Relaxed structures: K3Sb

Films of K3Sb with (0001) faces were cut to different thicknesses. Each has the bulk's composition, and bare surfaces. The in-plane lattice was held at the bulk's, and all atoms relaxed.

The (0001) surface of K3Sb (P63/mmc), 5.3 Å film, relaxed in PBEsol (VASP):
4
Lattice="6.0205 0 0 -3.0103 5.2139 0 0 0 16.5968" pbc="T T F"
K 3.01 1.738 6.507
K 0 0 8.298
Sb 0 3.476 8.298
K 3.01 1.738 10.09

The (0001) surface of K3Sb (P63/mmc), 10.7 Å film, relaxed in PBEsol (VASP):
8
Lattice="6.0205 0 0 -3.0103 5.2139 0 0 0 21.9392" pbc="T T F"
K 3.01 1.738 6.549
Sb 0 3.476 8.24
K 0 0 8.324
K 3.01 1.738 10.137
K 0 3.476 11.802
K 0 0 13.615
Sb 3.01 1.738 13.699
K 0 3.476 15.391

The (0001) surface of K3Sb (P63/mmc), 16.0 Å film, relaxed in PBEsol (VASP):
12
Lattice="6.0205 0 0 -3.0103 5.2139 0 0 0 27.2816" pbc="T T F"
K 3.01 1.738 6.539
Sb 0 3.476 8.243
K 0 0 8.324
K 3.01 1.738 10.113
K 0 3.476 11.828
K 0 0 13.641
Sb 3.01 1.738 13.641
K 0 3.476 15.454
K 3.01 1.738 17.168
K 0 0 18.958
Sb 0 3.476 19.038
K 3.01 1.738 20.743

The (0001) surface of K3Sb (P63/mmc), 21.4 Å film, relaxed in PBEsol (VASP):
16
Lattice="6.0205 0 0 -3.0103 5.2139 0 0 0 32.624" pbc="T T F"
K 3.01 1.738 6.543
Sb 0 3.476 8.246
K 0 0 8.329
K 3.01 1.738 10.118
K 0 3.476 11.824
K 0 0 13.645
Sb 3.01 1.738 13.646
K 0 3.476 15.432
K 3.01 1.738 17.192
K 0 0 18.979
Sb 0 3.476 18.978
K 3.01 1.738 20.8
K 0 3.476 22.506
K 0 0 24.295
Sb 3.01 1.738 24.378
K 0 3.476 26.081
